Relaxed structures: HfSnS2Se2

In HfSnS2Se2, a fraction x of the Hf atoms was replaced by Zr. Every composition used one cell of 12 atoms with 2 of these sites, and the atoms and the lattice relaxed.

HfZrSn2S4Se4 (C2/m), relaxed in r2SCAN+rVV10 (VASP):
{"group": "C2/m", "cell": {"a": 12.211, "b": 7.44, "c": 8.774, "beta": 132.44}, "sites": [["Hf", "2b", 0, 0.5, 0], ["S", "4i", 0.2183, 0.5, 0.6708], ["S", "4i", 0.2213, 0, 0.6749], ["Se", "8j", 0.0484, 0.2521, 0.8316], ["Sn", "4f", 0.25, 0.25, 0.5], ["Zr", "2a", 0, 0, 0]]}

ZrSnS2Se2 (P2/m), relaxed in PBE+D3(BJ) (VASP):
{"group": "P2/m", "cell": {"a": 5.89, "b": 3.715, "c": 6.481, "beta": 91.93}, "sites": [["S", "2m", 0.2447, 0, 0.6755], ["Se", "2n", 0.2791, 0.5, 0.1689], ["Sn", "1f", 0, 0.5, 0.5], ["Zr", "1a", 0, 0, 0]]}
